Relaxed structures: HfCoGa2

Biaxial strain was applied to HfCoGa2 in the (100) plane. Positive strain is tensile. Indices refer to the conventional cell of the ordered crystal (Cmcm). The atoms and the rest of the lattice relaxed, so that the only stress is the imposed one.

HfCoGa2 (Cmcm), relaxed in PBEsol:
{"group": "Cmcm", "cell": {"a": 3.974, "b": 9.356, "c": 6.327}, "sites": [["Co", "4c", 0, 0.2057, 0.25], ["Ga", "8f", 0, 0.3631, 0.5498], ["Hf", "4c", 0, 0.0755, 0.75]]}

HfCoGa2 (Cmcm), -1% biaxial strain in the (100) plane, relaxed in r2SCAN:
{"group": "Cmcm", "cell": {"a": 4.028, "b": 9.307, "c": 6.288}, "sites": [["Co", "4c", 0, 0.2036, 0.25], ["Ga", "8f", 0, 0.363, 0.5498], ["Hf", "4c", 0, 0.076, 0.75]]}

HfCoGa2 (Cmcm), -1% biaxial strain in the (100) plane, relaxed in PBEsol:
{"group": "Cmcm", "cell": {"a": 4.012, "b": 9.263, "c": 6.264}, "sites": [["Co", "4c", 0, 0.2033, 0.25], ["Ga", "8f", 0, 0.3636, 0.5494], ["Hf", "4c", 0, 0.0764, 0.75]]}

HfCoGa2 (Cmcm), +1% biaxial strain in the (100) plane, relaxed in r2SCAN:
{"group": "Cmcm", "cell": {"a": 3.953, "b": 9.495, "c": 6.415}, "sites": [["Co", "4c", 0, 0.2082, 0.25], ["Ga", "8f", 0, 0.362, 0.5506], ["Hf", "4c", 0, 0.0744, 0.75]]}

HfCoGa2 (Cmcm), +1% biaxial strain in the (100) plane, relaxed in PBEsol:
{"group": "Cmcm", "cell": {"a": 3.936, "b": 9.45, "c": 6.39}, "sites": [["Co", "4c", 0, 0.208, 0.25], ["Ga", "8f", 0, 0.3627, 0.5502], ["Hf", "4c", 0, 0.0746, 0.75]]}

HfCoGa2 (Cmcm), +2% biaxial strain in the (100) plane, relaxed in r2SCAN:
{"group": "Cmcm", "cell": {"a": 3.916, "b": 9.589, "c": 6.478}, "sites": [["Co", "4c", 0, 0.2106, 0.25], ["Ga", "8f", 0, 0.3615, 0.551], ["Hf", "4c", 0, 0.0737, 0.75]]}

HfCoGa2 (Cmcm), +2% biaxial strain in the (100) plane, relaxed in PBEsol:
{"group": "Cmcm", "cell": {"a": 3.898, "b": 9.544, "c": 6.454}, "sites": [["Co", "4c", 0, 0.2104, 0.25], ["Ga", "8f", 0, 0.3623, 0.5505], ["Hf", "4c", 0, 0.0738, 0.75]]}

HfCoGa2 (Cmcm), +2% biaxial strain in the (100) plane, other dimensions held, relaxed in r2SCAN:
{"group": "Cmcm", "cell": {"a": 3.991, "b": 9.589, "c": 6.478}, "sites": [["Co", "4c", 0, 0.2083, 0.25], ["Ga", "8f", 0, 0.3612, 0.5506], ["Hf", "4c", 0, 0.0741, 0.75]]}

HfCoGa2 (Cmcm), +2% biaxial strain in the (100) plane, other dimensions held, relaxed in PBEsol:
{"group": "Cmcm", "cell": {"a": 3.974, "b": 9.544, "c": 6.454}, "sites": [["Co", "4c", 0, 0.208, 0.25], ["Ga", "8f", 0, 0.3619, 0.5501], ["Hf", "4c", 0, 0.0743, 0.75]]}
